Relaxed structures: SnGe3Se2Te2

Biaxial strain was applied to SnGe3Se2Te2 in the (001) plane. Positive strain is tensile. Indices refer to the conventional cell of the ordered crystal (Pm). The atoms and the rest of the lattice relaxed, so that the only stress is the imposed one.

SnGe3Se2Te2 (Pm), -1% biaxial strain in the (001) plane, relaxed in rev-vdW-DF2 (VASP):
{"group": "Pm", "cell": {"a": 4.242, "b": 4.108, "c": 12.094, "beta": 96.56}, "sites": [["Ge", "1a", 0.6609, 0, 0.3684], ["Ge", "1a", 0.8732, 0, 0.8496], ["Ge", "1b", 0.2372, 0.5, 0.626], ["Se", "1a", 0.6213, 0, 0.1544], ["Se", "1a", 0.828, 0, 0.6335], ["Sn", "1b", 0.152, 0.5, 0.1113], ["Te", "1b", 0.1955, 0.5, 0.3827], ["Te", "1b", 0.4319, 0.5, 0.8741]]}

SnGe3Se2Te2 (Pm), -2% biaxial strain in the (001) plane, relaxed in rev-vdW-DF2 (VASP):
{"group": "Pm", "cell": {"a": 4.199, "b": 4.066, "c": 12.131, "beta": 96.98}, "sites": [["Ge", "1a", 0.664, 0, 0.3696], ["Ge", "1a", 0.8797, 0, 0.8481], ["Ge", "1b", 0.2447, 0.5, 0.6257], ["Se", "1a", 0.6176, 0, 0.1563], ["Se", "1a", 0.8268, 0, 0.6324], ["Sn", "1b", 0.1386, 0.5, 0.1097], ["Te", "1b", 0.1951, 0.5, 0.3835], ["Te", "1b", 0.4335, 0.5, 0.8749]]}

SnGe3Se2Te2 (Pm), -3% biaxial strain in the (001) plane, relaxed in rev-vdW-DF2 (VASP):
{"group": "Pm", "cell": {"a": 4.156, "b": 4.025, "c": 12.227, "beta": 97.18}, "sites": [["Ge", "1a", 0.6668, 0, 0.371], ["Ge", "1a", 0.8888, 0, 0.8455], ["Ge", "1b", 0.2518, 0.5, 0.624], ["Se", "1a", 0.6135, 0, 0.1598], ["Se", "1a", 0.8256, 0, 0.6314], ["Sn", "1b", 0.1268, 0.5, 0.1058], ["Te", "1b", 0.1935, 0.5, 0.3863], ["Te", "1b", 0.433, 0.5, 0.8762]]}

SnGe3Se2Te2 (Pm), -3% biaxial strain in the (001) plane, other dimensions held, relaxed in rev-vdW-DF2 (VASP):
{"group": "Pm", "cell": {"a": 4.156, "b": 4.025, "c": 12.046, "beta": 96.56}, "sites": [["Ge", "1a", 0.6663, 0, 0.3705], ["Ge", "1a", 0.888, 0, 0.8484], ["Ge", "1b", 0.2545, 0.5, 0.6254], ["Se", "1a", 0.6119, 0, 0.1565], ["Se", "1a", 0.8304, 0, 0.6316], ["Sn", "1b", 0.1158, 0.5, 0.1084], ["Te", "1b", 0.1959, 0.5, 0.3835], ["Te", "1b", 0.4373, 0.5, 0.8757]]}
